Si6GeCSn4 (Pc)

This crystal was modelled from Si3GeSn2 (Cm; itself made from Si by substitution) by making a 2 + 2 superlattice of Ge and C (010) planes (on the ordered crystal's own axes).

How was it computed?
The geometry is from PBEsol (VASP, 520 eV cutoff) under symmetry constraints. Single-point runs followed with LAK (VASP). Values from the machine-learned potential MACE-MPA-0 follow a separate relaxation.

Computing times, on virtual CPUs of a shared server
Method | k-points | One run
PBEsol (VASP) | 6×4×3 | 4 min on 8 CPUs
LAK (VASP) | 6×4×3 | 7.9 min on 8 CPUs
MACE-MPA-0 | n/a | under 1 s on 1 CPU
One run is the wall time to compute the 24-atom cell from scratch, at fixed geometry with those k-points, plus any analysis of its bands, orbitals and charges, which differs between methods.

The density of states is a broadened average over interpolated bands, and can be 20% or more from the value at the Fermi level itself. The formation energy's elemental references include diamond-cubic C.

Where are the atoms?
data_Si6GeCSn4
_symmetry_space_group_name_H-M 'Pc'
_symmetry_Int_Tables_number 7
_cell_length_a 5.748
_cell_length_b 7.31
_cell_length_c 13.597
_cell_angle_alpha 90
_cell_angle_beta 113.5
_cell_angle_gamma 90
loop_
_atom_site_label
_atom_site_fract_x
_atom_site_fract_y
_atom_site_fract_z
Si1 0.7463 0.124 0.963
Si2 0.7062 0.3778 0.4879
Si3 0.4864 0.1101 0.4742
Si4 0.4862 0.6454 0.4831
Si5 0.0657 0.092 0.356
Si6 0.07 0.6634 0.3483
C1 0.8861 0.1255 0.8593
Ge1 0.8545 0.3795 0.3488
Sn1 0.5603 0.0926 0.6825
Sn2 0.4477 0.3447 0.1687
Sn3 0.0668 0.085 0.1629
Sn4 0.1238 0.6666 0.1651

What does the calculation predict?
Method | Formation energy (eV/atom) | Volume per atom (Å³) | Bulk modulus (GPa) | Density of states within 0.4 eV of E_F (states/eV per atom)
PBEsol | 0.202 | 21.83 | n/a | 0.26
MACE-MPA-0 | 0.187 | 22.43 | 59 | n/a
LAK | n/a | n/a | n/a | 0.22

It has no band gap in PBEsol.

What is known of its stability?
At 0 K, MACE-MPA-0 finds no imaginary vibration in a supercell of 48 atoms. In PBEsol it is unstable against its elements.